Relaxed structures: CoNi2Si6

Films of CoNi2Si6 with (110) faces were cut to different thicknesses. Each has the bulk's composition, and bare surfaces. Indices refer to the conventional cell of the ordered crystal (Immm). On the cubic axes of the simpler crystal in which Co and Ni aren't told apart, (110) is of the type {111}. The in-plane lattice was held at the bulk's, and all atoms relaxed.

The (110) surface of CoNi2Si6 (Immm), 6.2 Å film, relaxed in PBEsol (VASP):
18
Lattice="6.5493 -0.0003 0 -3.263 5.6654 0 0 0 17.6437" pbc="T T F"
Si -0.013 0.023 6.636
Si 3.305 1.902 6.635
Si -0.017 3.761 6.635
Ni 2.181 0.011 7.281
Co -1.09 1.892 7.303
Ni 2.183 3.784 7.281
Si 4.366 0.017 8.028
Si 1.081 1.898 8.028
Si -2.175 3.777 8.049
Si 2.172 0.003 9.615
Si -1.1 1.91 9.595
Si 2.194 3.788 9.615
Co -2.185 3.794 10.341
Ni 4.356 0.01 10.362
Ni 1.092 1.902 10.362
Si 3.292 1.925 11.009
Si -0.031 3.784 11.009
Si -3.262 5.664 11.008

The (110) surface of CoNi2Si6 (Immm), 9.3 Å film, relaxed in PBEsol (VASP):
27
Lattice="6.5493 -0.0003 0 -3.263 5.6654 0 0 0 20.7289" pbc="T T F"
Si -0.015 0.027 6.607
Si 3.303 1.904 6.605
Si -0.018 3.763 6.605
Ni 2.178 0.013 7.26
Co -1.091 1.894 7.294
Ni 2.182 3.788 7.26
Si 4.362 0.019 8.028
Si 1.082 1.902 8.028
Si -2.176 3.779 8.045
Si -1.101 1.911 9.574
Si 2.206 3.795 9.586
Si -1.103 5.662 9.586
Ni 4.349 0.008 10.364
Ni 1.097 1.908 10.364
Co -2.183 3.791 10.364
Si 3.286 1.92 11.142
Si -0.023 3.787 11.142
Si -0.003 0.005 11.155
Si 4.364 0.014 12.701
Si 1.084 1.898 12.701
Si -2.19 3.803 12.684
Co -0.013 0.022 13.434
Ni 3.268 1.903 13.469
Ni 0 3.793 13.469
Si 2.142 0.012 14.124
Si -1.088 1.89 14.122
Si 2.201 3.818 14.124

The (110) surface of CoNi2Si6 (Immm), 12.3 Å film, relaxed in PBEsol (VASP):
36
Lattice="6.5493 -0.0003 0 -3.263 5.6654 0 0 0 23.8141" pbc="T T F"
Si -0.017 0.029 6.604
Si 3.304 1.904 6.601
Si -0.018 3.763 6.601
Ni 2.177 0.013 7.259
Co -1.092 1.895 7.295
Ni 2.183 3.789 7.259
Si 4.361 0.019 8.021
Si 1.082 1.902 8.021
Si -2.177 3.78 8.041
Si -1.102 1.914 9.571
Si 2.203 3.796 9.582
Si -1.103 5.664 9.582
Ni 4.35 0.011 10.354
Ni 1.094 1.908 10.354
Co -2.184 3.792 10.362
Si -0.003 0.006 11.145
Si 3.283 1.92 11.134
Si -0.022 3.789 11.134
Si 4.376 0.023 12.68
Si 1.071 1.892 12.68
Si -2.192 3.806 12.67
Co -0.012 0.02 13.452
Ni 3.26 1.903 13.46
Ni 0.004 3.8 13.46
Si 2.15 0.016 14.233
Si -1.093 1.898 14.243
Si 2.193 3.813 14.233
Si -0.019 0.032 15.773
Si 3.272 1.909 15.793
Si -0.007 3.793 15.793
Co -1.104 1.917 16.519
Ni 2.171 0.023 16.555
Ni 2.177 3.799 16.555
Si 4.372 0.049 17.213
Si 1.05 1.908 17.213
Si -2.179 3.783 17.21
